Relaxed structures: KTl2TaSe4

One point defect at a time was put into KTl2TaSe4: Tl-on-K antisite; Se vacancy; Tl-on-Ta antisite. The perfect cell has 32 atoms. Its lattice was held, and the atoms relaxed.

A neutral Tl-on-K antisite in KTl2TaSe4 (I-42m), 32-atom cell, relaxed in r2SCAN (VASP):
{"group": "I-4m2", "cell": {"a": 11.26, "c": 16.126}, "sites": [["K", "2b", 0, 0, 0.5], ["K", "2c", 0, 0.5, 0.25], ["K", "2d", 0, 0.5, 0.75], ["Se", "8i", 0, 0.175, 0.8362], ["Se", "8i", 0, 0.1772, 0.3324], ["Se", "8i", 0, 0.3227, 0.5828], ["Se", "8i", 0, 0.3238, 0.0847], ["Ta", "4e", 0, 0, 0.2493], ["Ta", "4f", 0, 0.5, 0.0006], ["Tl", "2a", 0, 0, 0], ["Tl", "8g", 0.2465, 0.2465, 0], ["Tl", "8h", 0.2496, 0.2504, 0.75]]}

A neutral Tl-on-K antisite in KTl2TaSe4 (I-42m), 32-atom cell, relaxed in PBEsol (VASP):
{"group": "I-4m2", "cell": {"a": 11.052, "c": 15.878}, "sites": [["K", "2b", 0, 0, 0.5], ["K", "2c", 0, 0.5, 0.25], ["K", "2d", 0, 0.5, 0.75], ["Se", "8i", 0, 0.178, 0.8375], ["Se", "8i", 0, 0.1812, 0.3325], ["Se", "8i", 0, 0.3188, 0.583], ["Se", "8i", 0, 0.3197, 0.0849], ["Ta", "4e", 0, 0, 0.2491], ["Ta", "4f", 0, 0.5, 0.0007], ["Tl", "2a", 0, 0, 0], ["Tl", "8g", 0.2464, 0.2464, 0], ["Tl", "8h", 0.2492, 0.2508, 0.75]]}

A neutral Se vacancy in KTl2TaSe4 (I-42m), 32-atom cell, relaxed in r2SCAN (VASP):
31
Lattice="7.962 -7.962 0 7.962 7.962 0 7.962 0 8.0628" pbc="T T T"
Ta 11.892 -4.032 0.031
K 7.717 -0.245 0.047
Ta 11.922 3.96 0.01
K 15.78 -0.144 0.075
Se 13.27 2.48 1.344
Se 10.442 5.308 1.344
Se 10.397 -2.71 1.373
Se 5.252 2.435 1.373
Se 9.26 1.298 2.566
Se 14.496 -1.428 2.807
Se 6.462 -1.5 2.868
Tl 11.869 -7.528 3.777
Tl 8.396 -4.055 3.777
K 12.277 -3.647 4.043
Tl 11.947 0.291 3.995
Tl 8.253 3.985 3.995
Ta 7.934 -0.028 4.075
K 12.193 4.231 4.07
Ta 15.815 -0.109 4.306
Se 14.565 -6.483 5.397
Se 9.441 -1.359 5.397
Se 17.548 -1.327 5.433
Se 14.597 1.624 5.433
Se 18.583 2.659 6.528
Se 10.568 2.607 6.581
Se 13.406 -2.518 6.887
Se 13.377 5.415 6.928
Tl 15.839 -4.189 7.931
Tl 11.735 -0.085 7.931
Tl 19.629 -0.055 7.999
Tl 15.869 3.705 7.999

A neutral Se vacancy in KTl2TaSe4 (I-42m), 32-atom cell, relaxed in PBEsol (VASP):
31
Lattice="7.8152 -7.8152 0 7.8152 7.8152 0 7.8152 0 7.939" pbc="T T T"
Ta 11.667 -3.963 0.03
Ta 11.699 3.884 -0.001
K 7.611 -0.204 0.067
K 15.552 -0.078 0.079
Se 13.061 2.409 1.321
Se 10.224 5.246 1.321
Se 10.172 -2.628 1.356
Se 5.187 2.357 1.356
Se 9.141 1.326 2.554
Se 6.326 -1.489 2.809
Se 14.243 -1.387 2.773
Tl 11.613 -7.387 3.663
Tl 8.244 -4.018 3.663
K 12.015 -3.615 3.976
Ta 7.792 -0.023 4.021
Tl 11.717 0.247 3.958
Tl 8.062 3.902 3.958
K 11.942 4.127 4.002
Ta 15.58 -0.05 4.221
Se 14.252 -6.333 5.314
Se 9.297 -1.378 5.314
Se 17.217 -1.35 5.378
Se 14.281 1.587 5.378
Se 18.188 2.557 6.437
Se 10.334 2.519 6.478
Se 13.178 -2.453 6.747
Se 13.154 5.339 6.815
Tl 15.551 -4.092 7.801
Tl 11.538 -0.08 7.801
Tl 19.293 -0.05 7.897
Tl 15.58 3.663 7.897

A neutral Tl-on-Ta antisite in KTl2TaSe4 (I-42m), 32-atom cell, relaxed in r2SCAN (VASP):
{"group": "I-4m2", "cell": {"a": 11.26, "c": 16.126}, "sites": [["K", "4e", 0, 0, 0.2449], ["K", "4f", 0, 0.5, 0.0002], ["Se", "8i", 0, 0.1798, 0.582], ["Se", "8i", 0, 0.2054, 0.0868], ["Se", "8i", 0, 0.3224, 0.3332], ["Se", "8i", 0, 0.3226, 0.8333], ["Ta", "2b", 0, 0, 0.5], ["Ta", "2c", 0, 0.5, 0.25], ["Ta", "2d", 0, 0.5, 0.75], ["Tl", "2a", 0, 0, 0], ["Tl", "8g", 0.2405, 0.2405, 0], ["Tl", "8h", 0.2465, 0.2535, 0.25]]}

A neutral Tl-on-Ta antisite in KTl2TaSe4 (I-42m), 32-atom cell, relaxed in PBEsol (VASP):
{"group": "I-4m2", "cell": {"a": 11.052, "c": 15.878}, "sites": [["K", "4e", 0, 0, 0.2438], ["K", "4f", 0, 0.5, 0.5001], ["Se", "8i", 0, 0.1839, 0.5821], ["Se", "8i", 0, 0.2099, 0.0876], ["Se", "8i", 0, 0.3186, 0.3337], ["Se", "8i", 0, 0.3187, 0.8335], ["Ta", "2b", 0, 0, 0.5], ["Ta", "2c", 0, 0.5, 0.25], ["Ta", "2d", 0, 0.5, 0.75], ["Tl", "2a", 0, 0, 0], ["Tl", "8g", 0.2421, 0.2421, 0], ["Tl", "8h", 0.2468, 0.2532, 0.25]]}
